Computed properties of AgSn2InTe4 (P2/m)

The starting structure is a calculated one from the Alexandria database (agm004820023).

Method
Structure relaxed by r2SCAN in the program VASP. Relaxed separately: PBEsol (GPAW) and the machine-learned potential PET-OMAD-S.

Computing times, on virtual CPUs of a shared Intel Xeon server
Method | k-points | One run
r2SCAN (VASP) | 6×9×6 | not given
r2SCAN (GPAW) | 6×9×6 | 5.8 min on 8 CPUs
PBEsol (GPAW) | 6×9×6 | 2.8 min on 8 CPUs
rMS-RPBEl (VASP) | 6×9×6 | not given
LAK (VASP) | 6×9×6 | not given
HSE06 (VASP) | 6×8×6 | not given
PET-OMAD-S | n/a | under 1 s on 1 CPU
One run is the wall time to compute the 8-atom cell from scratch, at fixed geometry with those k-points, plus any analysis of its bands, orbitals and charges, which differs between methods. HSE06 (VASP) takes its exact exchange from every second k-point along each axis.

The density of states is a broadened average over interpolated bands, and can be 20% or more from the value at the Fermi level itself.

Properties
Property | Method and value
Formation energy (eV/atom) | r2SCAN gives −0.254, PBEsol gives −0.223, PET-OMAD-S gives −0.232
Volume per atom (Å³) | r2SCAN gives 29.48, PBEsol gives 28.11, PET-OMAD-S gives 28.26
Bulk modulus (GPa) | PET-OMAD-S gives 51
Density of states at E_F (states/eV per atom) | r2SCAN gives 0.39, PBEsol gives 0.38

It has no band gap in r2SCAN. It has none in HSE06 either.

Stability
At 0 K, PET-OMAD-S finds no imaginary vibration in a supercell of 16 atoms.

Structure
The crystal is monoclinic (P2/m). Its primitive cell in JSON:
{"lattice_angstrom": [[0.0, -2.5133, 7.0741], [4.3936, 0.0, 0.0], [0.0, 7.5853, 0.0109]], "species": ["Ag", "In", "Sn", "Sn", "Te", "Te", "Te", "Te"], "fractional": [[0.0, 0.0, 0.0], [0.0, 0.5, 0.5], [0.5, 0.5, 0.0], [0.5, 0.0, 0.5], [0.2416, 0.0, 0.7522], [0.7584, 0.0, 0.2478], [0.238, 0.5, 0.2427], [0.762, 0.5, 0.7573]]}